Relaxed structures: ZrFe3Ge2

In ZrFe3Ge2, one Fe atom in 18 (14-fold site) was replaced by Ni or Ru. All runs used one cell of 36 atoms, in which the atoms and the lattice relaxed.

ZrFe3Ge2 (P63/mmc), spin-polarized, relaxed in r2SCAN:
{"group": "P6_3/mmc", "cell": {"a": 4.0, "c": 12.619}, "sites": [["Fe", "2a", 0, 0, 0], ["Fe", "4f", "1/3", "2/3", 0.0748], ["Ge", "4f", "1/3", "2/3", 0.6212], ["Zr", "2b", 0, 0, 0.25]]}

ZrFe3Ge2 (P63/mmc), spin-polarized, relaxed in PBEsol:
{"group": "P6_3/mmc", "cell": {"a": 3.942, "c": 12.279}, "sites": [["Fe", "2a", 0, 0, 0], ["Fe", "4f", "1/3", "2/3", 0.5725], ["Ge", "4f", "1/3", "2/3", 0.121], ["Zr", "2b", 0, 0, 0.25]]}

Ni substituting for Fe (14-fold site) in ZrFe3Ge2 (P63/mmc), 1 in 18, spin-polarized, relaxed in r2SCAN:
{"group": "P-31m", "cell": {"a": 6.932, "c": 12.6}, "sites": [["Fe", "1b", 0, 0, 0.5], ["Fe", "2c", "1/3", "2/3", 0], ["Fe", "2d", "1/3", "2/3", 0.5], ["Fe", "6k", 0, 0.3335, 0.4251], ["Fe", "6k", 0, 0.3339, 0.0752], ["Ge", "6k", 0, 0.3326, 0.8794], ["Ge", "6k", 0, 0.3328, 0.6214], ["Ni", "1a", 0, 0, 0], ["Zr", "2e", 0, 0, 0.2473], ["Zr", "4h", "1/3", "2/3", 0.25]]}

Ni substituting for Fe (14-fold site) in ZrFe3Ge2 (P63/mmc), 1 in 18, spin-polarized, relaxed in PBEsol:
{"group": "P-31m", "cell": {"a": 6.828, "c": 12.26}, "sites": [["Fe", "1b", 0, 0, 0.5], ["Fe", "2c", "1/3", "2/3", 0], ["Fe", "2d", "1/3", "2/3", 0.5], ["Fe", "6k", 0, 0.3335, 0.4276], ["Fe", "6k", 0, 0.3357, 0.0728], ["Ge", "6k", 0, 0.3309, 0.8799], ["Ge", "6k", 0, 0.333, 0.6213], ["Ni", "1a", 0, 0, 0], ["Zr", "2e", 0, 0, 0.2493], ["Zr", "4h", "1/3", "2/3", 0.2496]]}

Ru substituting for Fe (14-fold site) in ZrFe3Ge2 (P63/mmc), 1 in 18, spin-polarized, relaxed in r2SCAN:
{"group": "P-31m", "cell": {"a": 6.959, "c": 12.608}, "sites": [["Fe", "1b", 0, 0, 0.5], ["Fe", "2c", "1/3", "2/3", 0], ["Fe", "2d", "1/3", "2/3", 0.5], ["Fe", "6k", 0, 0.3334, 0.425], ["Fe", "6k", 0, 0.3391, 0.0766], ["Ge", "6k", 0, 0.3313, 0.8779], ["Ge", "6k", 0, 0.3331, 0.6208], ["Ru", "1a", 0, 0, 0], ["Zr", "2e", 0, 0, 0.2483], ["Zr", "4h", "1/3", "2/3", 0.2515]]}

Ru substituting for Fe (14-fold site) in ZrFe3Ge2 (P63/mmc), 1 in 18, spin-polarized, relaxed in PBEsol:
{"group": "P-31m", "cell": {"a": 6.862, "c": 12.257}, "sites": [["Fe", "1b", 0, 0, 0.5], ["Fe", "2c", "1/3", "2/3", 0], ["Fe", "2d", "1/3", "2/3", 0.5], ["Fe", "6k", 0, 0.3332, 0.427], ["Fe", "6k", 0, 0.3397, 0.074], ["Ge", "6k", 0, 0.3305, 0.8784], ["Ge", "6k", 0, 0.3336, 0.6204], ["Ru", "1a", 0, 0, 0], ["Zr", "2e", 0, 0, 0.2508], ["Zr", "4h", "1/3", "2/3", 0.25]]}
